Relaxed structures: SrZn2Al6

One point defect at a time was put into SrZn2Al6: Sr-on-Al antisite (site 1 of 3); Zn vacancy; Sr vacancy. The perfect cell has 36 atoms. Its lattice was held, and the atoms relaxed.

A neutral Sr-on-Al antisite (site 1 of 3) in SrZn2Al6 (P4/mmm), 36-atom cell, relaxed in r2SCAN:
{"group": "I4/mmm", "cell": {"a": 8.201, "c": 19.728}, "sites": [["Al", "2b", 0, 0, 0.5], ["Al", "4c", 0, 0.5, 0], ["Al", "8h", 0.2395, 0.2395, 0.5], ["Al", "16n", 0, 0.2459, 0.3968], ["Al", "16n", 0, 0.2714, 0.1059], ["Sr", "2a", 0, 0, 0], ["Sr", "4d", 0, 0.5, 0.25], ["Sr", "4e", 0, 0, 0.2429], ["Zn", "16m", 0.2464, 0.2464, 0.3145]]}

A neutral Sr-on-Al antisite (site 1 of 3) in SrZn2Al6 (P4/mmm), 36-atom cell, relaxed in PBEsol:
{"group": "I4/mmm", "cell": {"a": 8.186, "c": 19.668}, "sites": [["Al", "2b", 0, 0, 0.5], ["Al", "4c", 0, 0.5, 0], ["Al", "8h", 0.2402, 0.2402, 0.5], ["Al", "16n", 0, 0.2466, 0.3959], ["Al", "16n", 0, 0.2667, 0.107], ["Sr", "2a", 0, 0, 0], ["Sr", "4d", 0, 0.5, 0.25], ["Sr", "4e", 0, 0, 0.243], ["Zn", "16m", 0.2461, 0.2461, 0.3134]]}

A neutral Sr-on-Al antisite (site 1 of 3) in SrZn2Al6 (P4/mmm), 36-atom cell, relaxed in r2SCAN+SOC:
{"group": "I4/mmm", "cell": {"a": 8.202, "c": 19.721}, "sites": [["Al", "2b", 0, 0, 0.5], ["Al", "4c", 0, 0.5, 0], ["Al", "8h", 0.2395, 0.2395, 0.5], ["Al", "16n", 0, 0.2459, 0.3968], ["Al", "16n", 0, 0.2715, 0.1059], ["Sr", "2a", 0, 0, 0], ["Sr", "4d", 0, 0.5, 0.25], ["Sr", "4e", 0, 0, 0.243], ["Zn", "16m", 0.2465, 0.2465, 0.3145]]}

A neutral Zn vacancy in SrZn2Al6 (P4/mmm), 36-atom cell, relaxed in r2SCAN:
{"group": "I4mm", "cell": {"a": 8.201, "c": 19.728}, "sites": [["Al", "2a", 0, 0, 0.0035], ["Al", "2a", 0, 0, 0.5008], ["Al", "4b", 0, 0.5, 0.4976], ["Al", "8c", 0.2494, 0.2494, 0.4999], ["Al", "8d", 0, 0.2466, 0.8992], ["Al", "8d", 0, 0.2467, 0.6025], ["Al", "8d", 0, 0.2478, 0.3998], ["Al", "8d", 0, 0.2591, 0.0989], ["Sr", "8c", 0.2426, 0.2426, 0.2512], ["Zn", "2a", 0, 0, 0.1736], ["Zn", "2a", 0, 0, 0.6874], ["Zn", "2a", 0, 0, 0.8142], ["Zn", "4b", 0, 0.5, 0.1856], ["Zn", "4b", 0, 0.5, 0.3169]]}

A neutral Zn vacancy in SrZn2Al6 (P4/mmm), 36-atom cell, relaxed in PBEsol:
{"group": "I4mm", "cell": {"a": 8.186, "c": 19.668}, "sites": [["Al", "2a", 0, 0, 0.0027], ["Al", "2a", 0, 0, 0.5008], ["Al", "4b", 0, 0.5, 0.4976], ["Al", "8c", 0.2496, 0.2496, 0.4998], ["Al", "8d", 0, 0.2465, 0.3983], ["Al", "8d", 0, 0.2473, 0.6032], ["Al", "8d", 0, 0.2473, 0.898], ["Al", "8d", 0, 0.257, 0.1002], ["Sr", "8c", 0.2434, 0.2434, 0.2512], ["Zn", "2a", 0, 0, 0.1776], ["Zn", "2a", 0, 0, 0.6878], ["Zn", "2a", 0, 0, 0.8135], ["Zn", "4b", 0, 0.5, 0.1864], ["Zn", "4b", 0, 0.5, 0.3158]]}

A neutral Zn vacancy in SrZn2Al6 (P4/mmm), 36-atom cell, relaxed in r2SCAN+SOC:
{"group": "I4mm", "cell": {"a": 8.202, "c": 19.721}, "sites": [["Al", "2a", 0, 0, 0.0035], ["Al", "2a", 0, 0, 0.5008], ["Al", "4b", 0, 0.5, 0.4976], ["Al", "8c", 0.2494, 0.2494, 0.4999], ["Al", "8d", 0, 0.2465, 0.8992], ["Al", "8d", 0, 0.2465, 0.6025], ["Al", "8d", 0, 0.2479, 0.3998], ["Al", "8d", 0, 0.2592, 0.0989], ["Sr", "8c", 0.2426, 0.2426, 0.2512], ["Zn", "2a", 0, 0, 0.1735], ["Zn", "2a", 0, 0, 0.6875], ["Zn", "2a", 0, 0, 0.8141], ["Zn", "4b", 0, 0.5, 0.1856], ["Zn", "4b", 0, 0.5, 0.3168]]}

A neutral Sr vacancy in SrZn2Al6 (P4/mmm), 36-atom cell, relaxed in r2SCAN:
{"group": "I4/mmm", "cell": {"a": 8.201, "c": 19.728}, "sites": [["Al", "4d", 0, 0.5, 0.25], ["Al", "4e", 0, 0, 0.2512], ["Al", "8f", 0.25, 0.25, 0.25], ["Al", "16n", 0, 0.2499, 0.1502], ["Al", "16n", 0, 0.25, 0.3521], ["Sr", "2b", 0, 0, 0.5], ["Sr", "4c", 0, 0.5, 0], ["Zn", "16m", 0.241, 0.241, 0.0643]]}

A neutral Sr vacancy in SrZn2Al6 (P4/mmm), 36-atom cell, relaxed in PBEsol:
{"group": "I4/mmm", "cell": {"a": 8.186, "c": 19.668}, "sites": [["Al", "4d", 0, 0.5, 0.25], ["Al", "4e", 0, 0, 0.2514], ["Al", "8f", 0.25, 0.25, 0.25], ["Al", "16n", 0, 0.25, 0.1495], ["Al", "16n", 0, 0.2501, 0.3534], ["Sr", "2b", 0, 0, 0.5], ["Sr", "4c", 0, 0.5, 0], ["Zn", "16m", 0.241, 0.241, 0.0635]]}

A neutral Sr vacancy in SrZn2Al6 (P4/mmm), 36-atom cell, relaxed in r2SCAN+SOC:
{"group": "I4/mmm", "cell": {"a": 8.202, "c": 19.721}, "sites": [["Al", "4d", 0, 0.5, 0.25], ["Al", "4e", 0, 0, 0.2511], ["Al", "8f", 0.25, 0.25, 0.25], ["Al", "16n", 0, 0.2499, 0.1502], ["Al", "16n", 0, 0.25, 0.3522], ["Sr", "2b", 0, 0, 0.5], ["Sr", "4c", 0, 0.5, 0], ["Zn", "16m", 0.2411, 0.2411, 0.0642]]}
